Relaxed structures: CdZn3Se2Te2

In CdZn3Se2Te2, every Cd atom was replaced by Mg, Hg or Pb. Each began in the structure of CdZn3Se2Te2, and the atoms and the lattice relaxed within its symmetry.

CdZn3Se2Te2 (Pm), relaxed in BEEF-vdW (VASP):
{"group": "Pm", "cell": {"a": 7.488, "b": 4.33, "c": 7.522, "beta": 109.64}, "sites": [["Cd", "1a", 0.2644, 0, 0.7563], ["Se", "1a", 0.3783, 0, 0.1408], ["Se", "1b", 0.3844, 0.5, 0.6126], ["Te", "1a", 0.8621, 0, 0.6203], ["Te", "1b", 0.8748, 0.5, 0.1246], ["Zn", "1a", 0.7349, 0, 0.2444], ["Zn", "1b", 0.2639, 0.5, 0.2551], ["Zn", "1b", 0.7372, 0.5, 0.746]]}

CdZn3Se2Te2 (Pm), relaxed in AM05 (SIESTA):
{"group": "Pm", "cell": {"a": 7.369, "b": 4.268, "c": 7.404, "beta": 109.62}, "sites": [["Cd", "1a", 0.2666, 0, 0.7576], ["Se", "1a", 0.377, 0, 0.1398], ["Se", "1b", 0.3822, 0.5, 0.613], ["Te", "1a", 0.8639, 0, 0.621], ["Te", "1b", 0.8755, 0.5, 0.1248], ["Zn", "1a", 0.7342, 0, 0.2438], ["Zn", "1b", 0.2647, 0.5, 0.2541], ["Zn", "1b", 0.7359, 0.5, 0.7458]]}

MgZn3Se2Te2 (Pm), relaxed in HSE06 (our DFT code):
{"group": "Pm", "cell": {"a": 7.331, "b": 4.242, "c": 7.359, "beta": 109.61}, "sites": [["Mg", "1a", 0.273, 0, 0.7576], ["Se", "1a", 0.3744, 0, 0.1338], ["Se", "1b", 0.378, 0.5, 0.6166], ["Te", "1a", 0.8709, 0, 0.6239], ["Te", "1b", 0.873, 0.5, 0.1241], ["Zn", "1a", 0.7333, 0, 0.2464], ["Zn", "1b", 0.2624, 0.5, 0.2544], ["Zn", "1b", 0.7349, 0.5, 0.7432]]}

MgZn3Se2Te2 (Pm), relaxed in PBEsol (our DFT code):
{"group": "Pm", "cell": {"a": 7.248, "b": 4.2, "c": 7.293, "beta": 109.66}, "sites": [["Mg", "1a", 0.2757, 0, 0.7591], ["Se", "1a", 0.374, 0, 0.1366], ["Se", "1b", 0.3787, 0.5, 0.6139], ["Te", "1a", 0.8708, 0, 0.6238], ["Te", "1b", 0.8715, 0.5, 0.1234], ["Zn", "1a", 0.7332, 0, 0.2469], ["Zn", "1b", 0.2607, 0.5, 0.2535], ["Zn", "1b", 0.7354, 0.5, 0.7428]]}

MgZn3Se2Te2 (Pm), relaxed in r2SCAN (our DFT code):
{"group": "Pm", "cell": {"a": 7.296, "b": 4.225, "c": 7.329, "beta": 109.61}, "sites": [["Mg", "1a", 0.2742, 0, 0.758], ["Se", "1a", 0.3744, 0, 0.1349], ["Se", "1b", 0.3785, 0.5, 0.6157], ["Te", "1a", 0.8705, 0, 0.6237], ["Te", "1b", 0.8724, 0.5, 0.1239], ["Zn", "1a", 0.7332, 0, 0.2467], ["Zn", "1b", 0.2619, 0.5, 0.2543], ["Zn", "1b", 0.7351, 0.5, 0.743]]}

MgZn3Se2Te2 (Pm), relaxed in BEEF-vdW (VASP):
{"group": "Pm", "cell": {"a": 7.422, "b": 4.298, "c": 7.446, "beta": 109.54}, "sites": [["Mg", "1a", 0.2724, 0, 0.7568], ["Se", "1a", 0.3745, 0, 0.1323], ["Se", "1b", 0.3776, 0.5, 0.6181], ["Te", "1a", 0.8712, 0, 0.624], ["Te", "1b", 0.8731, 0.5, 0.1242], ["Zn", "1a", 0.7338, 0, 0.2466], ["Zn", "1b", 0.262, 0.5, 0.2547], ["Zn", "1b", 0.7353, 0.5, 0.7433]]}

MgZn3Se2Te2 (Pm), relaxed in AM05 (SIESTA):
{"group": "Pm", "cell": {"a": 7.327, "b": 4.256, "c": 7.374, "beta": 109.59}, "sites": [["Mg", "1a", 0.2738, 0, 0.7582], ["Se", "1a", 0.3738, 0, 0.1355], ["Se", "1b", 0.3779, 0.5, 0.6152], ["Te", "1a", 0.87, 0, 0.6235], ["Te", "1b", 0.8731, 0.5, 0.1239], ["Zn", "1a", 0.7332, 0, 0.2463], ["Zn", "1b", 0.2634, 0.5, 0.2544], ["Zn", "1b", 0.7348, 0.5, 0.743]]}

HgZn3Se2Te2 (Pm), relaxed in HSE06 (our DFT code):
{"group": "Pm", "cell": {"a": 7.393, "b": 4.271, "c": 7.414, "beta": 109.66}, "sites": [["Hg", "1a", 0.2582, 0, 0.7543], ["Se", "1a", 0.3797, 0, 0.1405], ["Se", "1b", 0.3851, 0.5, 0.6135], ["Te", "1a", 0.8595, 0, 0.6194], ["Te", "1b", 0.878, 0.5, 0.1261], ["Zn", "1a", 0.7354, 0, 0.2422], ["Zn", "1b", 0.267, 0.5, 0.2555], ["Zn", "1b", 0.737, 0.5, 0.7483]]}

HgZn3Se2Te2 (Pm), relaxed in PBEsol (our DFT code):
{"group": "Pm", "cell": {"a": 7.305, "b": 4.224, "c": 7.331, "beta": 109.64}, "sites": [["Hg", "1a", 0.2585, 0, 0.7551], ["Se", "1a", 0.3799, 0, 0.142], ["Se", "1b", 0.3857, 0.5, 0.6123], ["Te", "1a", 0.858, 0, 0.6187], ["Te", "1b", 0.8782, 0.5, 0.1262], ["Zn", "1a", 0.7356, 0, 0.242], ["Zn", "1b", 0.2667, 0.5, 0.2551], ["Zn", "1b", 0.7373, 0.5, 0.7487]]}

HgZn3Se2Te2 (Pm), relaxed in r2SCAN (our DFT code):
{"group": "Pm", "cell": {"a": 7.361, "b": 4.253, "c": 7.391, "beta": 109.68}, "sites": [["Hg", "1a", 0.2581, 0, 0.7552], ["Se", "1a", 0.3803, 0, 0.1427], ["Se", "1b", 0.3863, 0.5, 0.6117], ["Te", "1a", 0.8581, 0, 0.6187], ["Te", "1b", 0.8777, 0.5, 0.1257], ["Zn", "1a", 0.7356, 0, 0.2421], ["Zn", "1b", 0.2668, 0.5, 0.2554], ["Zn", "1b", 0.7371, 0.5, 0.7483]]}

HgZn3Se2Te2 (Pm), relaxed in BEEF-vdW (VASP):
{"group": "Pm", "cell": {"a": 7.512, "b": 4.342, "c": 7.551, "beta": 109.74}, "sites": [["Hg", "1a", 0.2567, 0, 0.7543], ["Se", "1a", 0.3806, 0, 0.1432], ["Se", "1b", 0.3872, 0.5, 0.6116], ["Te", "1a", 0.8567, 0, 0.6181], ["Te", "1b", 0.8776, 0.5, 0.1258], ["Zn", "1a", 0.7358, 0, 0.242], ["Zn", "1b", 0.2673, 0.5, 0.2561], ["Zn", "1b", 0.7381, 0.5, 0.7489]]}

HgZn3Se2Te2 (Pm), relaxed in AM05 (SIESTA):
{"group": "Pm", "cell": {"a": 7.394, "b": 4.276, "c": 7.421, "beta": 109.71}, "sites": [["Hg", "1a", 0.2616, 0, 0.7552], ["Se", "1a", 0.3779, 0, 0.1402], ["Se", "1b", 0.3844, 0.5, 0.613], ["Te", "1a", 0.8606, 0, 0.6198], ["Te", "1b", 0.8779, 0.5, 0.1264], ["Zn", "1a", 0.7338, 0, 0.2421], ["Zn", "1b", 0.2676, 0.5, 0.2553], ["Zn", "1b", 0.7362, 0.5, 0.7479]]}

PbZn3Se2Te2 (Pm), relaxed in HSE06 (our DFT code):
{"group": "Pm", "cell": {"a": 7.179, "b": 4.325, "c": 8.09, "beta": 113.31}, "sites": [["Pb", "1a", 0.3516, 0, 0.7942], ["Se", "1a", 0.3515, 0, 0.1707], ["Se", "1b", 0.3766, 0.5, 0.5765], ["Te", "1a", 0.89, 0, 0.6235], ["Te", "1b", 0.8275, 0.5, 0.1038], ["Zn", "1a", 0.7208, 0, 0.2555], ["Zn", "1b", 0.2336, 0.5, 0.2458], ["Zn", "1b", 0.7483, 0.5, 0.7299]]}

PbZn3Se2Te2 (Pm), relaxed in PBEsol (our DFT code):
{"group": "Pm", "cell": {"a": 7.04, "b": 4.277, "c": 7.978, "beta": 113.67}, "sites": [["Pb", "1a", 0.3718, 0, 0.8029], ["Se", "1a", 0.3457, 0, 0.1683], ["Se", "1b", 0.3714, 0.5, 0.5716], ["Te", "1a", 0.8979, 0, 0.6283], ["Te", "1b", 0.8179, 0.5, 0.1007], ["Zn", "1a", 0.7217, 0, 0.2618], ["Zn", "1b", 0.2259, 0.5, 0.2402], ["Zn", "1b", 0.7478, 0.5, 0.7262]]}

PbZn3Se2Te2 (Pm), relaxed in r2SCAN (our DFT code):
{"group": "Pm", "cell": {"a": 7.141, "b": 4.306, "c": 8.056, "beta": 113.32}, "sites": [["Pb", "1a", 0.3558, 0, 0.796], ["Se", "1a", 0.3509, 0, 0.1713], ["Se", "1b", 0.3758, 0.5, 0.5739], ["Te", "1a", 0.8906, 0, 0.6245], ["Te", "1b", 0.8264, 0.5, 0.104], ["Zn", "1a", 0.721, 0, 0.2572], ["Zn", "1b", 0.232, 0.5, 0.2442], ["Zn", "1b", 0.7475, 0.5, 0.729]]}

PbZn3Se2Te2 (Pm), relaxed in BEEF-vdW (VASP):
{"group": "Pm", "cell": {"a": 7.301, "b": 4.391, "c": 8.202, "beta": 113.08}, "sites": [["Pb", "1a", 0.3478, 0, 0.7943], ["Se", "1a", 0.3537, 0, 0.1718], ["Se", "1b", 0.377, 0.5, 0.5769], ["Te", "1a", 0.8883, 0, 0.6228], ["Te", "1b", 0.83, 0.5, 0.1051], ["Zn", "1a", 0.7225, 0, 0.2556], ["Zn", "1b", 0.2337, 0.5, 0.246], ["Zn", "1b", 0.7471, 0.5, 0.7275]]}

PbZn3Se2Te2 (Pm), relaxed in AM05 (SIESTA):
{"group": "Pm", "cell": {"a": 7.127, "b": 4.343, "c": 8.058, "beta": 113.55}, "sites": [["Pb", "1a", 0.3676, 0, 0.8009], ["Se", "1a", 0.3462, 0, 0.1672], ["Se", "1b", 0.3727, 0.5, 0.5733], ["Te", "1a", 0.8968, 0, 0.6279], ["Te", "1b", 0.8188, 0.5, 0.1009], ["Zn", "1a", 0.7219, 0, 0.2612], ["Zn", "1b", 0.2275, 0.5, 0.2407], ["Zn", "1b", 0.7485, 0.5, 0.7278]]}

MgZn3Se2Te2 (Pm), held on the lattice of CdZn3Se2Te2, relaxed in HSE06 (our DFT code):
{"group": "Pm", "cell": {"a": 7.384, "b": 4.266, "c": 7.412, "beta": 109.65}, "sites": [["Mg", "1a", 0.2722, 0, 0.7571], ["Se", "1a", 0.3749, 0, 0.1338], ["Se", "1b", 0.3785, 0.5, 0.6169], ["Te", "1a", 0.8701, 0, 0.6236], ["Te", "1b", 0.8731, 0.5, 0.1242], ["Zn", "1a", 0.7335, 0, 0.2464], ["Zn", "1b", 0.2626, 0.5, 0.2547], ["Zn", "1b", 0.735, 0.5, 0.7433]]}

MgZn3Se2Te2 (Pm), held on the lattice of CdZn3Se2Te2, relaxed in PBEsol (our DFT code):
{"group": "Pm", "cell": {"a": 7.292, "b": 4.217, "c": 7.321, "beta": 109.61}, "sites": [["Mg", "1a", 0.2745, 0, 0.7584], ["Se", "1a", 0.3747, 0, 0.1366], ["Se", "1b", 0.3793, 0.5, 0.6143], ["Te", "1a", 0.87, 0, 0.6235], ["Te", "1b", 0.872, 0.5, 0.1236], ["Zn", "1a", 0.7332, 0, 0.2467], ["Zn", "1b", 0.2611, 0.5, 0.2538], ["Zn", "1b", 0.7352, 0.5, 0.743]]}

MgZn3Se2Te2 (Pm), held on the lattice of CdZn3Se2Te2, relaxed in r2SCAN (our DFT code):
{"group": "Pm", "cell": {"a": 7.348, "b": 4.247, "c": 7.381, "beta": 109.65}, "sites": [["Mg", "1a", 0.2735, 0, 0.7576], ["Se", "1a", 0.3749, 0, 0.1348], ["Se", "1b", 0.3789, 0.5, 0.6159], ["Te", "1a", 0.8698, 0, 0.6234], ["Te", "1b", 0.8724, 0.5, 0.1238], ["Zn", "1a", 0.7333, 0, 0.2468], ["Zn", "1b", 0.2621, 0.5, 0.2546], ["Zn", "1b", 0.7351, 0.5, 0.743]]}

MgZn3Se2Te2 (Pm), held on the lattice of CdZn3Se2Te2, relaxed in BEEF-vdW (VASP):
{"group": "Pm", "cell": {"a": 7.487, "b": 4.33, "c": 7.521, "beta": 109.64}, "sites": [["Mg", "1a", 0.272, 0, 0.7564], ["Se", "1a", 0.3748, 0, 0.1321], ["Se", "1b", 0.3783, 0.5, 0.6185], ["Te", "1a", 0.8705, 0, 0.6235], ["Te", "1b", 0.873, 0.5, 0.1242], ["Zn", "1a", 0.7335, 0, 0.2465], ["Zn", "1b", 0.2623, 0.5, 0.2553], ["Zn", "1b", 0.7357, 0.5, 0.7436]]}

MgZn3Se2Te2 (Pm), held on the lattice of CdZn3Se2Te2, relaxed in AM05 (SIESTA):
{"group": "Pm", "cell": {"a": 7.369, "b": 4.267, "c": 7.404, "beta": 109.61}, "sites": [["Mg", "1a", 0.2734, 0, 0.7579], ["Se", "1a", 0.3743, 0, 0.1355], ["Se", "1b", 0.3784, 0.5, 0.6152], ["Te", "1a", 0.8698, 0, 0.6234], ["Te", "1b", 0.873, 0.5, 0.124], ["Zn", "1a", 0.7331, 0, 0.2463], ["Zn", "1b", 0.2632, 0.5, 0.2545], ["Zn", "1b", 0.7348, 0.5, 0.7431]]}
